Relaxed structures: TiO2

The crystal structure of TiO2 at 10 GPa was changed from P21/c to Pca21, rutile, P42/nmc or anatase. The composition was held, and the atoms and the lattice relaxed at 10 GPa within each structure's symmetry.

TiO2 (P21/c), at 10 GPa, relaxed in PBE (VASP):
{"group": "P2_1/c", "cell": {"a": 4.751, "b": 4.869, "c": 4.965, "beta": 99.59}, "sites": [["O", "4e", 0.0701, 0.1623, 0.8369], ["O", "4e", 0.4396, 0.7403, 0.9759], ["Ti", "4e", 0.2796, 0.0522, 0.2121]]}

TiO2 (Pca21), at 10 GPa, relaxed in PBE (VASP):
{"group": "Pca2_1", "cell": {"a": 4.964, "b": 4.665, "c": 4.763}, "sites": [["O", "4a", 0.1253, 0.0718, 0.8654], ["O", "4a", 0.2279, 0.544, 0.4979], ["Ti", "4a", 0.0359, 0.2685, 0.2497]]}

TiO2 (P42/mnm), at 10 GPa, relaxed in PBE (VASP):
{"group": "P4_2/mnm", "cell": {"a": 4.564, "c": 2.943}, "sites": [["O", "4f", 0.1965, 0.8035, 0.5], ["Ti", "2a", 0, 0, 0]]}

TiO2 (P42/nmc), at 10 GPa, relaxed in PBE (VASP):
{"group": "P4_2/nmc", "origin": 2, "cell": {"a": 3.358, "c": 5.066}, "sites": [["O", "4d", 0.25, 0.25, 0.4223], ["Ti", "2b", 0.25, 0.75, 0.75]]}

TiO2 (I41/amd), at 10 GPa, relaxed in PBE (VASP):
{"group": "I4_1/amd", "origin": 2, "cell": {"a": 3.774, "c": 9.333}, "sites": [["O", "8e", 0, 0.25, 0.0865], ["Ti", "4a", 0, 0.25, 0.875]]}
